Relaxed structures: Sn3Se4

One point defect at a time was put into Sn3Se4: Se vacancy (6-fold site); Sn vacancy (site 1 of 2); O interstitial. The perfect cell has 28 atoms. Its lattice was held, and the atoms relaxed.

Sn3Se4 (R-3m), relaxed in rVV10:
{"group": "R-3m", "cell": {"a": 4.15, "c": 39.36}, "sites": [["Se", "6c", 0, 0, 0.1323], ["Se", "6c", 0, 0, 0.3769], ["Sn", "3a", 0, 0, 0], ["Sn", "6c", 0, 0, 0.2388]]}

A neutral Se vacancy (6-fold site) in Sn3Se4 (R-3m), 28-atom cell, relaxed in r2SCAN+rVV10:
{"group": "R3m", "cell": {"a": 8.08, "c": 39.295}, "sites": [["Se", "3a", 0, 0, 0.1296], ["Se", "3a", 0, 0, 0.3704], ["Se", "3a", 0, 0, 0.8751], ["Se", "9b", 0.0016, 0.5008, 0.6271], ["Se", "9b", 0.0018, 0.5009, 0.3804], ["Se", "9b", 0.0023, 0.5012, 0.8674], ["Se", "9b", 0.1688, 0.3376, 0.4627], ["Sn", "3a", 0, 0, 0.0001], ["Sn", "3a", 0, 0, 0.2369], ["Sn", "3a", 0, 0, 0.7589], ["Sn", "9b", 0.0031, 0.5016, 0.759], ["Sn", "9b", 0.0146, 0.5073, 0.2408], ["Sn", "9b", 0.1742, 0.3485, 0.3313]]}

A neutral Se vacancy (6-fold site) in Sn3Se4 (R-3m), 28-atom cell, relaxed in rVV10:
{"group": "R3m", "cell": {"a": 8.301, "c": 39.36}, "sites": [["Se", "3a", 0, 0, 0.133], ["Se", "3a", 0, 0, 0.3699], ["Se", "3a", 0, 0, 0.8714], ["Se", "9b", 0.0004, 0.5002, 0.6244], ["Se", "9b", 0.0006, 0.5003, 0.1323], ["Se", "9b", 0.002, 0.501, 0.8666], ["Se", "9b", 0.1673, 0.3346, 0.712], ["Sn", "3a", 0, 0, 0.0005], ["Sn", "3a", 0, 0, 0.2368], ["Sn", "3a", 0, 0, 0.7621], ["Sn", "9b", 0.0054, 0.5027, 0.7612], ["Sn", "9b", 0.0059, 0.503, 0.2397], ["Sn", "9b", 0.172, 0.344, 0.3314]]}

A neutral Sn vacancy (site 1 of 2) in Sn3Se4 (R-3m), 28-atom cell, relaxed in r2SCAN+rVV10:
{"group": "R-3m", "cell": {"a": 8.08, "c": 39.295}, "sites": [["Se", "6c", 0, 0, 0.1279], ["Se", "6c", 0, 0, 0.375], ["Se", "18h", 0.0019, 0.5009, 0.375], ["Se", "18h", 0.0073, 0.5037, 0.8736], ["Sn", "6c", 0, 0, 0.2478], ["Sn", "9e", 0, 0.5, 0], ["Sn", "18h", 0.0021, 0.5011, 0.7573]]}

A neutral Sn vacancy (site 1 of 2) in Sn3Se4 (R-3m), 28-atom cell, relaxed in rVV10:
{"group": "R-3m", "cell": {"a": 8.301, "c": 39.36}, "sites": [["Se", "6c", 0, 0, 0.1315], ["Se", "6c", 0, 0, 0.376], ["Se", "18h", 0.0016, 0.5008, 0.3761], ["Se", "18h", 0.0061, 0.5031, 0.8704], ["Sn", "6c", 0, 0, 0.2458], ["Sn", "9e", 0, 0.5, 0], ["Sn", "18h", 0.0024, 0.5012, 0.7598]]}

A neutral O interstitial in Sn3Se4 (R-3m), 28-atom cell, relaxed in r2SCAN+rVV10:
29
Lattice="8.0802 0 0 4.0401 -6.9977 0 -4.0401 2.3326 -13.0983" pbc="T T T"
Sn 8.082 -4.671 -13.049
Sn 1.981 -1.208 -13.049
Sn 6.072 -1.191 -13.049
Se -0.024 -2.366 -11.46
Se 4.015 -2.355 -11.532
Se 2.005 1.127 -11.532
Se -2.003 1.157 -11.524
Sn 4.015 -0.033 -9.38
Sn 2.004 -3.545 -9.348
Sn 6.025 -3.538 -9.338
Sn -0.032 -0.019 -9.348
Se 4.008 -4.702 -7.863
Se 8.048 -4.704 -7.909
Se 1.999 -1.198 -7.945
Se 6.027 -1.203 -7.909
Se 4.557 0.28 -5.168
O 3.049 -0.591 -5.11
Se 1.992 -3.537 -5.012
Se 6.094 -3.499 -5.019
Se -0.031 -0.034 -5.012
Sn 4.055 -4.676 -3.6
Sn 8.103 -4.616 -3.503
Sn 1.901 -1.254 -3.532
Sn 6.13 -1.199 -3.503
Se 6.09 -5.919 -1.887
Se 3.995 -2.291 -1.887
Se 10.131 -5.833 -1.777
Se 8.052 -2.368 -1.743
Sn 4.048 -0.014 -0.023

A neutral O interstitial in Sn3Se4 (R-3m), 28-atom cell, relaxed in rVV10:
29
Lattice="8.3007 0 0 4.1504 -7.1886 0 -4.1504 2.3962 -13.1201" pbc="T T T"
Sn 8.296 -4.791 -13.052
Sn 2.033 -1.242 -13.064
Sn 6.241 -1.232 -13.052
Se 4.119 -2.421 -11.487
Se -2.075 1.179 -11.476
Se 2.055 1.154 -11.487
Se -0.026 -2.431 -11.42
Sn 2.038 -3.654 -9.321
Sn 6.167 -3.648 -9.317
Sn 4.095 -0.051 -9.347
Sn -0.053 -0.032 -9.321
Se 8.246 -4.841 -7.854
Se 6.174 -1.25 -7.854
Se 2.022 -1.248 -7.891
Se 4.096 -4.843 -7.819
Se 4.716 0.307 -5.255
O 3.179 -0.58 -5.224
Se 2.054 -3.617 -5.126
Se 6.277 -3.584 -5.132
Se -0.014 -0.037 -5.126
Sn 4.175 -4.798 -3.7
Sn 8.332 -4.711 -3.559
Sn 1.983 -1.271 -3.603
Sn 6.329 -1.241 -3.559
Se 6.255 -6.057 -1.886
Se 4.124 -2.367 -1.886
Se 10.409 -5.991 -1.781
Se 8.278 -2.429 -1.739
Sn 4.149 -0.021 -0.01
